Cubic MgZnIn4O8 from first principles

This crystal was built from MgZnGa4O8 (F-43m; itself made from MgAl2O4 by substitution) by replacing Ga by In.

Method
The geometry is from PBEsol (Quantum ESPRESSO, 50 Ry cutoff) under symmetry constraints. Single-point runs followed with the hybrid HSE06@PBE (GPAW). Values from the machine-learned potential SevenNet-0+D3(BJ) follow a separate relaxation.

Computing times, on virtual CPUs of a shared server
Method | k-points | One run
PBEsol (Quantum ESPRESSO) | 5×5×5 | 4.5 min on 2 CPUs
HSE06@PBE (GPAW) | 3×3×3 | not given
SevenNet-0+D3(BJ) | n/a | under 1 s on 1 CPU
One run is the wall time to compute the 14-atom cell from scratch, at fixed geometry with those k-points, plus any analysis of its bands, orbitals and charges, which differs between methods.

Structure
The crystal is cubic (F-43m). Its primitive cell in POSCAR format:
MgZnIn4O8
1.0
0 4.461 4.461
-4.461 4.461 0
-4.461 0 4.461
O Mg Zn In
8 1 1 4
Direct
0.3691 0.8926 0.3691
0.8812 0.8812 0.3564
0.3564 0.8812 0.8812
0.8812 0.8812 0.8812
0.8926 0.3691 0.3691
0.3691 0.3691 0.3691
0.8812 0.3564 0.8812
0.3691 0.3691 0.8926
0.75 0.75 0.75
0.5 0.5 0.5
0.1246 0.1246 0.6262
0.1246 0.6262 0.1246
0.1246 0.1246 0.1246
0.6262 0.1246 0.1246

Properties
Band gap (eV): PBEsol gives 1.60, HSE06@PBE gives 3.19
Formation energy (eV/atom): PBEsol gives −1.782, SevenNet-0+D3(BJ) gives −1.794
Volume per atom (Å³): PBEsol gives 12.68, SevenNet-0+D3(BJ) gives 13.01
Bulk modulus (GPa): SevenNet-0+D3(BJ) gives 138
Harmonic-mean electron mass (m_e): PBEsol gives 0.211

In PBEsol the valence edge is mainly O p; the conduction edge is mainly In s and O s.

Stability
At 0 K, SevenNet-0+D3(BJ) finds no imaginary vibration at the zone centre.